Computed properties of Fe2Co3MnNi2 (Cmmm)

This crystal was derived from Fe2Co3PdNi2 (Cmmm; itself made from Ni3Fe by substitution) by replacing Pd by Mn.

We optimised the atoms and lattice with plane-wave PBEsol in VASP, keeping the symmetry. We then ran the hybrid HSE06 (our DFT code) on the result.

Computing times, on virtual CPUs of a shared AMD EPYC server
Method | k-points | One run
PBEsol (VASP) | 7×7×10 | not given
HSE06 (our DFT code) | 6×6×8 | 74 s on 8 CPUs
HISS (our DFT code) | 6×6×8 | 81 s on 8 CPUs
PBEsol+DMFT (w2dynamics) | 12×8×8 | not given
One run is the wall time to compute the 8-atom cell from scratch, at fixed geometry with those k-points, plus any analysis of its bands, orbitals and charges, which differs between methods. DMFT's k-points and times are for primitive cells, which can have fewer atoms, and one run covers its bands and all the iterations of its loop.

The formation energy's elemental references include antiferromagnetic fcc Mn. The anisotropy is the energy with the spins across an axis, as a mean over such directions, less that with them along it. Here that axis is the orthorhombic axis of 6.98 Å. It is the spin-orbit part alone, with no dipolar or shape energy, for a perfectly ordered crystal at 0 K, from the magnetic force theorem on a finer k-mesh than the one listed (in the first method, 13×13×19). In tests on 17 metals, PBEsol gave the measured sign for 16, but came within a factor of two for only 10. HSE06 tends to make a metal's bands too wide and its moments too large, so a GGA is often nearer to measurement. Bulk Fe2Co3MnNi2 was computed with parallel spins. At its relaxed geometry under PBEsol, one antiparallel start ends about 45 meV per magnetic atom lower, so the moment, gap and stability given are not the ground state's.

data_Fe2Co3MnNi2
_symmetry_space_group_name_H-M 'Cmmm'
_symmetry_Int_Tables_number 65
_cell_length_a 6.969
_cell_length_b 6.981
_cell_length_c 3.444
_cell_angle_alpha 90
_cell_angle_beta 90
_cell_angle_gamma 90
loop_
_atom_site_label
_atom_site_fract_x
_atom_site_fract_y
_atom_site_fract_z
Fe1 0.25 0.25 0
Co1 0 0.2503 0.5
Co2 0 0.5 0
Ni1 0.2517 0 0.5
Mn1 0 0 0

Property | PBEsol | HSE06
Formation energy (eV/atom) | 0.030 | n/a
Spin moment per atom (μB) | 1.32 | 2.01
Volume per atom (Å³) | 10.47 | n/a
Magnetocrystalline anisotropy (positive for an easy axis), in meV/atom | 0.016 | n/a

It has no band gap in PBEsol, and the states at the Fermi level are mainly Co d and Mn d. It has none in HSE06 or HISS either. r2SCAN in our DFT code has no result, as it relaxes the crystal to another structure. Dynamical mean-field theory (PBEsol+DMFT in w2dynamics; U = 7.3 eV and J = 0.88 eV on Co d; U = 6.6 eV and J = 0.82 eV on Fe d; U = 6 eV and J = 0.76 eV on Mn d; U = 8.5 eV and J = 0.93 eV on Ni d) describes the paramagnet at 600 K. Such results depend on U and J. The paramagnet is a bad metal, in which d electrons of Fe and Mn scatter too strongly to form quasiparticles, so it has no mass enhancement. It has unscreened d moments of up to 2.1 μB.

At 0 K, PBEsol in our DFT code finds no imaginary vibration at the zone centre. In PBEsol it is unstable against its elements.